Relaxed structures: NiSi

Biaxial strain was applied to NiSi in the (010) plane. Positive strain is tensile. The atoms and the rest of the lattice relaxed, so that the only stress is the imposed one.

NiSi (Pnma), -0.8% biaxial strain in the (010) plane, relaxed in PBEsol (VASP):
{"group": "Pnma", "cell": {"a": 5.076, "b": 3.387, "c": 5.462}, "sites": [["Ni", "4c", 0.0103, 0.25, 0.8138], ["Si", "4c", 0.178, 0.25, 0.4104]]}

NiSi (Pnma), -0.8% biaxial strain in the (010) plane, relaxed in LDA (CP2K):
{"group": "Pnma", "cell": {"a": 5.016, "b": 3.361, "c": 5.403}, "sites": [["Ni", "4c", 0.0098, 0.25, 0.8137], ["Si", "4c", 0.1786, 0.25, 0.4097]]}

NiSi (Pnma), -1.6% biaxial strain in the (010) plane, relaxed in PBEsol (VASP):
{"group": "Pnma", "cell": {"a": 5.035, "b": 3.422, "c": 5.418}, "sites": [["Ni", "4c", 0.0112, 0.25, 0.8143], ["Si", "4c", 0.1771, 0.25, 0.4074]]}

NiSi (Pnma), -1.6% biaxial strain in the (010) plane, relaxed in LDA (CP2K):
{"group": "Pnma", "cell": {"a": 4.976, "b": 3.395, "c": 5.36}, "sites": [["Ni", "4c", 0.0107, 0.25, 0.8141], ["Si", "4c", 0.1777, 0.25, 0.4068]]}

NiSi (Pnma), -2.4% biaxial strain in the (010) plane, relaxed in PBEsol (VASP):
{"group": "Pnma", "cell": {"a": 4.994, "b": 3.456, "c": 5.374}, "sites": [["Ni", "4c", 0.0121, 0.25, 0.8148], ["Si", "4c", 0.1761, 0.25, 0.4043]]}

NiSi (Pnma), -2.4% biaxial strain in the (010) plane, relaxed in LDA (CP2K):
{"group": "Pnma", "cell": {"a": 4.935, "b": 3.429, "c": 5.316}, "sites": [["Ni", "4c", 0.0116, 0.25, 0.8145], ["Si", "4c", 0.1767, 0.25, 0.4038]]}

NiSi (Pnma), -2.4% biaxial strain in the (010) plane, other dimensions held, relaxed in PBEsol (VASP):
{"group": "Pnma", "cell": {"a": 4.994, "b": 3.353, "c": 5.374}, "sites": [["Ni", "4c", 0.0121, 0.25, 0.8158], ["Si", "4c", 0.1757, 0.25, 0.4086]]}

NiSi (Pnma), -2.4% biaxial strain in the (010) plane, other dimensions held, relaxed in LDA (CP2K):
{"group": "Pnma", "cell": {"a": 4.935, "b": 3.328, "c": 5.316}, "sites": [["Ni", "4c", 0.0117, 0.25, 0.8156], ["Si", "4c", 0.1761, 0.25, 0.408]]}
